Relaxed structures: Zn2Sn3O8

In Zn2Sn3O8, one Zn atom in 4 (6-fold site) was replaced by In or Bi. All runs used one cell of 26 atoms, in which the atoms and the lattice relaxed.

In substituting for Zn (6-fold site) in Zn2Sn3O8 (P63mc), 1 in 4, relaxed in PBEsol (VASP):
{"group": "P3m1", "cell": {"a": 6.319, "c": 9.539}, "sites": [["In", "1b", "1/3", "2/3", 0.5332], ["O", "1a", 0, 0, 0.3512], ["O", "1a", 0, 0, 0.8594], ["O", "1b", "1/3", "2/3", 0.1252], ["O", "1c", "2/3", "1/3", 0.6301], ["O", "3d", 0.0321, 0.516, 0.368], ["O", "3d", 0.1635, 0.327, 0.6427], ["O", "3d", 0.3348, 0.1674, 0.136], ["O", "3d", 0.5149, 0.0299, 0.873], ["Sn", "3d", 0.1632, 0.3264, 0.2377], ["Sn", "3d", 0.33, 0.165, 0.7509], ["Zn", "1b", "1/3", "2/3", 0.9098], ["Zn", "1c", "2/3", "1/3", 0.0419], ["Zn", "1c", "2/3", "1/3", 0.4112]]}

Bi substituting for Zn (6-fold site) in Zn2Sn3O8 (P63mc), 1 in 4, relaxed in PBEsol (VASP):
{"group": "P3m1", "cell": {"a": 6.33, "c": 10.179}, "sites": [["Bi", "1b", "1/3", "2/3", 0.54], ["O", "1a", 0, 0, 0.3354], ["O", "1a", 0, 0, 0.8667], ["O", "1b", "1/3", "2/3", 0.1225], ["O", "1c", "2/3", "1/3", 0.6615], ["O", "3d", 0.0272, 0.5136, 0.3485], ["O", "3d", 0.1622, 0.3244, 0.6627], ["O", "3d", 0.3456, 0.1728, 0.1385], ["O", "3d", 0.5139, 0.0277, 0.8829], ["Sn", "3d", 0.1644, 0.3289, 0.2305], ["Sn", "3d", 0.3325, 0.1662, 0.7659], ["Zn", "1b", "1/3", "2/3", 0.9219], ["Zn", "1c", "2/3", "1/3", 0.0309], ["Zn", "1c", "2/3", "1/3", 0.3211]]}
